Relaxed structures: CaS

Biaxial strain was applied to CaS in the (111) plane. Positive strain is tensile. The atoms and the rest of the lattice relaxed, so that the only stress is the imposed one.

CaS (Fm-3m), relaxed in LDA (SIESTA):
{"group": "Fm-3m", "cell": {"a": 5.581}, "sites": [["Ca", "4a", 0, 0, 0], ["S", "4b", 0, 0, 0.5]]}

CaS (Fm-3m), -0.8% biaxial strain in the (111) plane, relaxed in PBEsol (GPAW):
{"group": "R-3m", "cell": {"a": 3.957, "c": 9.828}, "sites": [["Ca", "3a", 0, 0, 0], ["S", "3b", 0, 0, 0.5]]}

CaS (Fm-3m), -0.8% biaxial strain in the (111) plane, relaxed in PBE+D3 (Quantum ESPRESSO):
{"group": "R-3m", "cell": {"a": 3.974, "c": 9.869}, "sites": [["Ca", "3a", 0, 0, 0], ["S", "3b", 0, 0, 0.5]]}

CaS (Fm-3m), -0.8% biaxial strain in the (111) plane, relaxed in r2SCAN (VASP):
{"group": "R-3m", "cell": {"a": 4.002, "c": 9.935}, "sites": [["Ca", "3a", 0, 0, 0], ["S", "3b", 0, 0, 0.5]]}

CaS (Fm-3m), -0.8% biaxial strain in the (111) plane, relaxed in LDA (SIESTA):
{"group": "R-3m", "cell": {"a": 3.915, "c": 9.725}, "sites": [["Ca", "3a", 0, 0, 0], ["S", "3b", 0, 0, 0.5]]}

CaS (Fm-3m), +0.8% biaxial strain in the (111) plane, relaxed in PBEsol (GPAW):
{"group": "R-3m", "cell": {"a": 4.021, "c": 9.712}, "sites": [["Ca", "3a", 0, 0, 0], ["S", "3b", 0, 0, 0.5]]}

CaS (Fm-3m), +0.8% biaxial strain in the (111) plane, relaxed in PBE+D3 (Quantum ESPRESSO):
{"group": "R-3m", "cell": {"a": 4.038, "c": 9.758}, "sites": [["Ca", "3a", 0, 0, 0], ["S", "3b", 0, 0, 0.5]]}

CaS (Fm-3m), +0.8% biaxial strain in the (111) plane, relaxed in r2SCAN (VASP):
{"group": "R-3m", "cell": {"a": 4.066, "c": 9.826}, "sites": [["Ca", "3a", 0, 0, 0], ["S", "3b", 0, 0, 0.5]]}

CaS (Fm-3m), +0.8% biaxial strain in the (111) plane, relaxed in LDA (SIESTA):
{"group": "R-3m", "cell": {"a": 3.978, "c": 9.608}, "sites": [["Ca", "3a", 0, 0, 0], ["S", "3b", 0, 0, 0.5]]}

CaS (Fm-3m), +1.6% biaxial strain in the (111) plane, relaxed in PBEsol (GPAW):
{"group": "R-3m", "cell": {"a": 4.052, "c": 9.654}, "sites": [["Ca", "3a", 0, 0, 0], ["S", "3b", 0, 0, 0.5]]}

CaS (Fm-3m), +1.6% biaxial strain in the (111) plane, relaxed in PBE+D3 (Quantum ESPRESSO):
{"group": "R-3m", "cell": {"a": 4.071, "c": 9.702}, "sites": [["Ca", "3a", 0, 0, 0], ["S", "3b", 0, 0, 0.5]]}

CaS (Fm-3m), +1.6% biaxial strain in the (111) plane, relaxed in r2SCAN (VASP):
{"group": "R-3m", "cell": {"a": 4.098, "c": 9.771}, "sites": [["Ca", "3a", 0, 0, 0], ["S", "3b", 0, 0, 0.5]]}

CaS (Fm-3m), +1.6% biaxial strain in the (111) plane, relaxed in LDA (SIESTA):
{"group": "R-3m", "cell": {"a": 4.01, "c": 9.549}, "sites": [["Ca", "3a", 0, 0, 0], ["S", "3b", 0, 0, 0.5]]}

CaS (Fm-3m), +1.6% biaxial strain in the (111) plane, other dimensions held, relaxed in PBEsol (GPAW):
{"group": "R-3m", "cell": {"a": 4.052, "c": 9.77}, "sites": [["Ca", "3a", 0, 0, 0], ["S", "3b", 0, 0, 0.5]]}

CaS (Fm-3m), +1.6% biaxial strain in the (111) plane, other dimensions held, relaxed in PBE+D3 (Quantum ESPRESSO):
{"group": "R-3m", "cell": {"a": 4.071, "c": 9.814}, "sites": [["Ca", "3a", 0, 0, 0], ["S", "3b", 0, 0, 0.5]]}

CaS (Fm-3m), +1.6% biaxial strain in the (111) plane, other dimensions held, relaxed in r2SCAN (VASP):
{"group": "R-3m", "cell": {"a": 4.098, "c": 9.881}, "sites": [["Ca", "3a", 0, 0, 0], ["S", "3b", 0, 0, 0.5]]}

CaS (Fm-3m), +1.6% biaxial strain in the (111) plane, other dimensions held, relaxed in LDA (SIESTA):
{"group": "R-3m", "cell": {"a": 4.01, "c": 9.667}, "sites": [["Ca", "3a", 0, 0, 0], ["S", "3b", 0, 0, 0.5]]}
